Cs5Mn2FeO6 (I-42d)

The starting structure is that of Rb5Fe3O6 (I-42d), with the Fe on one of its sites replaced by Mn, and Rb replaced by Cs.

Method
VASP relaxed the atoms and the lattice in PBE+U, with PBE PAW potentials (O, Mn_pv, Fe_pv, Cs_sv), a 520 eV cutoff, Gaussian smearing of 0.05 eV, U = 3.9 eV on Mn d, U = 5.3 eV on Fe d and 4×4×4 k-points along the computed cell's own vectors. r2SCAN was run once at that geometry, with no U, from the same starting spins. The spins are collinear and spin–orbit coupling is left out, so no moment has an orbital part. An atom's moment is the part within a sphere round it, so the atoms' moments needn't add up to the cell's. In a test, such moments on V to Ni lay typically 0.2 to 0.4 μB from measured ordered moments. In a test, a search of spin orders like the one below ended with antiparallel spins for three in four known antiferromagnets, and with parallel ones for seven in eight ferromagnets.

Computing times, on virtual CPUs of a shared Intel Xeon server
Method | k-points | Work | Runs | Total CPU time
PBE+U (VASP) | 4×4×4 | 1 cell of 28 atoms, relaxed | 10 | 15 h
r2SCAN (VASP) | 4×4×4 | 1 cell of 28 atoms, fixed geometry | 1 | 3 h
A total includes any relaxation, mostly from another method's geometry, and further runs for band edges, spin states, other properties or references, whose cells and meshes can differ.

The PBE+U formation energy is against the pure elements, each relaxed by the same method but with no U on Mn or Fe. It includes the fitted corrections of Wang et al. (2021) that the Materials Project uses: −0.687 eV for each O, −1.668 eV for each Mn and −2.256 eV for each Fe. In a test on known compounds, such values lay typically 0.05 eV per atom from measured enthalpies, and over 0.18 in one case of ten. It doesn't show whether the crystal is stable against other compounds.

Results
Net spin moment of the 28-atom cell: PBE+U gives 10.00 μB, r2SCAN gives 10.00 μB
Formation energy: PBE+U gives −1.601 eV/atom
Volume: PBE+U gives 24.43 Å³ per atom

In PBE+U the state given has antiparallel spins that don't cancel, and a gap at the computed k-points. Its spins started with sizes of 5 μB on Mn and 5 μB on Fe. The crystal was first relaxed from a start with parallel spins, and two other patterns of signs were then tried at that geometry. The lower lay 115 meV per atom of Fe or Mn below the first state, so it was relaxed in its turn and is the one given. The first had parallel spins, with a net moment of 30.00 μB for this cell. An order that wasn't tried may lie lower. The relaxation kept the symmetry of the atoms and their starting spins. Any distortions of under 0.02 Å were then averaged out.

Structure
The crystal is tetragonal, I-42d (No. 122), with a = 8.867 Å, c = 17.402 Å. These and the sites are of the conventional cell, and the computed one has 28 atoms.

Element | Site | Position | Spin moment in PBE+U (μB) | Spin moment in r2SCAN (μB)
O | 16e | 0.0964, 0.1467, 0.4361 | −0.09 | −0.09
O | 8d | 0.0253, 3/4, 0.1250 | 0.02 | 0.06
Mn | 8d | 1/4, 0.2535, 0.3750 | 4.40 | 4.21
Fe | 4b | 0, 0, 1/2 | −4.11 | −3.85
Cs | 4a | 0, 0, 0 | 0.01 | 0.01
Cs | 8c | 0, 0, 0.2294 | 0.00 | 0.00
Cs | 8d | 0.3177, 1/4, 0.1250 | 0.00 | 0.00